Relaxed structures: Fe2Pt3Ni3

The amount of Cu in Fe2Pt3Ni3 was varied, by putting it in place of one Ni atom (next to 4 Fe, 4 Ni and 4 Pt) in cells of 32 and 16 atoms. In each cell the atoms and the lattice relaxed.

Cu substituting for Ni (next to 4 Fe, 4 Ni and 4 Pt) in Fe2Pt3Ni3 (P4mm), 8.33% Cu, spin-polarized, relaxed in PBE (GPAW):
{"group": "I4mm", "cell": {"a": 7.61, "c": 14.586}, "sites": [["Cu", "2a", 0, 0, 0.4911], ["Fe", "8c", 0.2473, 0.2473, 0.9911], ["Fe", "8c", 0.2499, 0.2499, 0.259], ["Ni", "2a", 0, 0, 0.9923], ["Ni", "4b", 0, 0.5, 0.493], ["Ni", "8d", 0, 0.2508, 0.8797], ["Ni", "8d", 0, 0.2529, 0.3798], ["Pt", "2a", 0, 0, 0.2606], ["Pt", "2a", 0, 0, 0.7591], ["Pt", "4b", 0, 0.5, 0.259], ["Pt", "8d", 0, 0.2498, 0.1196], ["Pt", "8d", 0, 0.2505, 0.6191]]}

Cu substituting for Ni (next to 4 Fe, 4 Ni and 4 Pt) in Fe2Pt3Ni3 (P4mm), 16.7% Cu, spin-polarized, relaxed in PBE (GPAW):
{"group": "I4mm", "cell": {"a": 5.399, "c": 14.538}, "sites": [["Cu", "2a", 0, 0, 0.2414], ["Fe", "4b", 0, 0.5, 0.0092], ["Fe", "4b", 0, 0.5, 0.2413], ["Ni", "2a", 0, 0, 0.7427], ["Ni", "8c", 0.2478, 0.2478, 0.6295], ["Pt", "2a", 0, 0, 0.0101], ["Pt", "2a", 0, 0, 0.5089], ["Pt", "8c", 0.2494, 0.2494, 0.8694]]}
